Sr2NiCoO6 (P4/mmm)

This crystal was built from Sr2MnCoO6 (Cmmm; itself made from SrCoO3 by substitution) by replacing Mn by Ni.

We optimised the atoms and lattice with plane-wave PBEsol in VASP, keeping the symmetry. For comparison we relaxed it with the machine-learned potential SevenNet-0.

Computing times, on virtual CPUs of a shared server
Method | k-points | One run
PBEsol (VASP) | 6×6×9 | 5.7 min on 2 CPUs
SevenNet-0 | n/a | under 1 s on 1 CPU
One run is the wall time to compute the 10-atom cell from scratch, at fixed geometry with those k-points, plus any analysis of its bands, orbitals and charges, which differs between methods.

PBEsol often misses the gap of magnetic compounds like this one. Bulk Sr2NiCoO6 was computed with parallel spins. At its relaxed geometry under PBEsol, one antiparallel start ends about 25 meV per magnetic atom higher, and no other order was tried.

The crystal is tetragonal (P4/mmm). Its primitive cell in JSON:
{"lattice_angstrom": [[3.7621, 0.0, 3.7621], [3.7621, 0.0, -3.7621], [0.0, 3.8196, 0.0]], "species": ["O", "O", "O", "O", "O", "O", "Ni", "Co", "Sr", "Sr"], "fractional": [[0.2519, 0.7481, 0.0], [0.7481, 0.2519, 0.0], [0.7481, 0.7481, 0.0], [0.2519, 0.2519, 0.0], [0.5, 0.5, 0.5], [0.0, 0.0, 0.5], [0.0, 0.0, 0.0], [0.5, 0.5, 0.0], [0.5, 0.0, 0.5], [0.0, 0.5, 0.5]]}

Property | PBEsol | SevenNet-0
Formation energy (eV/atom) | −1.727 | n/a
Spin moment per atom (μB) | 0.36 | n/a
Volume per atom (Å³) | 10.81 | 11.79
Bulk modulus (GPa) | n/a | 114

It has no band gap in PBEsol, and the states at the Fermi level are mainly O p, Co d and Ni d.

At 0 K, SevenNet-0 finds it unstable, with imaginary vibration at the zone centre (down to 93i cm⁻¹).